Sn3Se3S2Te (P1)

Sn3Se3S2Te was built from Hf3Se5Te (R3; itself made from HfSe2 by substitution) by replacing 40% of the Se by S in an ordered pattern, then replacing Hf by Sn.

How was it computed?
Structure relaxed by r2SCAN+rVV10 in our DFT code. Also run on that structure: the hybrid HSE06 (our DFT code). Relaxed separately: rVV10 (our DFT code).

Computing times, on virtual CPUs of a shared AMD EPYC server
Method | k-points | One run
r2SCAN+rVV10 (our DFT code) | 6×6×6 | 2.9 min on 2 CPUs
rVV10 (our DFT code) | 6×6×6 | 4 min on 1 CPU
r2SCAN (our DFT code) | 6×6×6 | 2.5 min on 2 CPUs
MVS (VASP) | 6×6×6 | not given
HSE06 (our DFT code) | 3×3×3 | 96 s on 2 CPUs
One run is the wall time to compute the 9-atom cell from scratch, at fixed geometry with those k-points, plus any analysis of its bands, orbitals and charges, which differs between methods.

Spin-orbit coupling is left out of the properties listed below, though the crystal holds Te. The formation energy's elemental references include the S8 molecule.

Where are the atoms?
{"space_group": "P1 (No. 1)", "abc_angstrom": [6.613, 6.614, 7.335], "angles": [90.52, 116.12, 119.99], "sites": [["S", "1a", 0.4885, 0.0792, 0.2311], ["S", "1a", 0.853, 0.925, 0.7786], ["Se", "1a", 0.8302, 0.7483, 0.2551], ["Se", "1a", 0.1703, 0.5821, 0.7528], ["Se", "1a", 0.1677, 0.4231, 0.2553], ["Te", "1a", 0.4826, 0.2385, 0.7157], ["Sn", "1a", 0.3262, 0.3266, 0.0027], ["Sn", "1a", 0.6695, 0.9962, 0.0045], ["Sn", "1a", 0.0119, 0.6811, 0.0042]]}

What is known of its stability?
At 0 K, r2SCAN+rVV10 finds no imaginary vibration at the zone centre.

What does the calculation predict?
Property | r2SCAN+rVV10 | HSE06 | rVV10
Band gap (eV) | 0.73 | 1.10 | 0.03
Formation energy (eV/atom) | −0.431 | n/a | −0.317
Volume per atom (Å³) | 26.49 | n/a | 27.04
Bulk modulus (GPa) | n/a | n/a | 34
Harmonic-mean hole mass (m_e) | 0.74 | n/a | n/a

In r2SCAN+rVV10 the valence edge is mainly Se p and Te p; the conduction edge is mainly Sn s and Se p.